Relaxed structures: Ta3Al3C5

Hydrostatic pressure was applied to Ta3Al3C5. The atoms and the lattice relaxed at each pressure.

Ta3Al3C5 (P63/mmc), at 5 GPa, relaxed in PBEsol (VASP):
{"group": "P6_3/mmc", "cell": {"a": 3.222, "c": 26.422}, "sites": [["Al", "2b", 0, 0, 0.25], ["Al", "4f", "1/3", "2/3", 0.1741], ["C", "2c", "1/3", "2/3", 0.25], ["C", "4e", 0, 0, 0.1474], ["C", "4f", "1/3", "2/3", 0.0471], ["Ta", "2a", 0, 0, 0], ["Ta", "4f", "1/3", "2/3", 0.5922]]}

Ta3Al3C5 (P63/mmc), at 10 GPa, relaxed in PBEsol (VASP):
{"group": "P6_3/mmc", "cell": {"a": 3.204, "c": 26.225}, "sites": [["Al", "2b", 0, 0, 0.25], ["Al", "4f", "1/3", "2/3", 0.1743], ["C", "2c", "1/3", "2/3", 0.25], ["C", "4e", 0, 0, 0.1477], ["C", "4f", "1/3", "2/3", 0.0472], ["Ta", "2a", 0, 0, 0], ["Ta", "4f", "1/3", "2/3", 0.5926]]}

Ta3Al3C5 (P63/mmc), at 15 GPa, relaxed in PBEsol (VASP):
{"group": "P6_3/mmc", "cell": {"a": 3.188, "c": 26.047}, "sites": [["Al", "2b", 0, 0, 0.25], ["Al", "4f", "1/3", "2/3", 0.1745], ["C", "2c", "1/3", "2/3", 0.25], ["C", "4e", 0, 0, 0.148], ["C", "4f", "1/3", "2/3", 0.0473], ["Ta", "2a", 0, 0, 0], ["Ta", "4f", "1/3", "2/3", 0.5929]]}

Ta3Al3C5 (P63/mmc), at 20 GPa, relaxed in PBEsol (VASP):
{"group": "P6_3/mmc", "cell": {"a": 3.173, "c": 25.884}, "sites": [["Al", "2b", 0, 0, 0.25], ["Al", "4f", "1/3", "2/3", 0.1747], ["C", "2c", "1/3", "2/3", 0.25], ["C", "4e", 0, 0, 0.1483], ["C", "4f", "1/3", "2/3", 0.0474], ["Ta", "2a", 0, 0, 0], ["Ta", "4f", "1/3", "2/3", 0.5932]]}
